Monoclinic ZrTi2MoN4 from first principles

This crystal was modelled from ZrTi2VN4 (P2/m; itself made from TiN by substitution) by replacing V by Mo.

The geometry is from PBEsol (Quantum ESPRESSO, 50 Ry cutoff) under symmetry constraints. Values from the machine-learned potential PET-OMat-S follow a separate relaxation.

Computing times, on virtual CPUs of a shared server
Method | k-points | One run
PBEsol (Quantum ESPRESSO) | 7×12×7 | 2.2 min on 8 CPUs
TPSS (VASP) | 7×12×7 | not given
PET-OMat-S | n/a | under 1 s on 1 CPU
One run is the wall time to compute the 8-atom cell from scratch, at fixed geometry with those k-points, plus any analysis of its bands, orbitals and charges, which differs between methods.

A machine-learned potential finds that this structure, once disturbed, distorts and gains at least 7 meV per atom. The density of states is a broadened average over interpolated bands, and can be 20% or more from the value at the Fermi level itself.

data_ZrTi2MoN4
_symmetry_space_group_name_H-M 'P2/m'
_symmetry_Int_Tables_number 10
_cell_length_a 5.229
_cell_length_b 3.043
_cell_length_c 5.341
_cell_angle_alpha 90
_cell_angle_beta 109.42
_cell_angle_gamma 90
loop_
_atom_site_label
_atom_site_fract_x
_atom_site_fract_y
_atom_site_fract_z
N1 0.7424 0 0.2302
N2 0.2475 0.5 0.2327
Ti1 0 0 0
Ti2 0.5 0.5 0
Mo1 0.5 0 0.5
Zr1 0 0.5 0.5

Property | Method and value
Formation energy (eV/atom) | PBEsol gives −1.553, PET-OMat-S gives −1.384
Volume per atom (Å³) | PBEsol gives 10.02, PET-OMat-S gives 10.35
Bulk modulus (GPa) | PET-OMat-S gives 262
Density of states at E_F (states/eV per atom) | PBEsol gives 0.39

It has no band gap in PBEsol, and the states at the Fermi level are mainly Ti d and Mo d.

At 0 K, PET-OMat-S finds it unstable, with imaginary vibration at the zone centre (down to 115i cm⁻¹).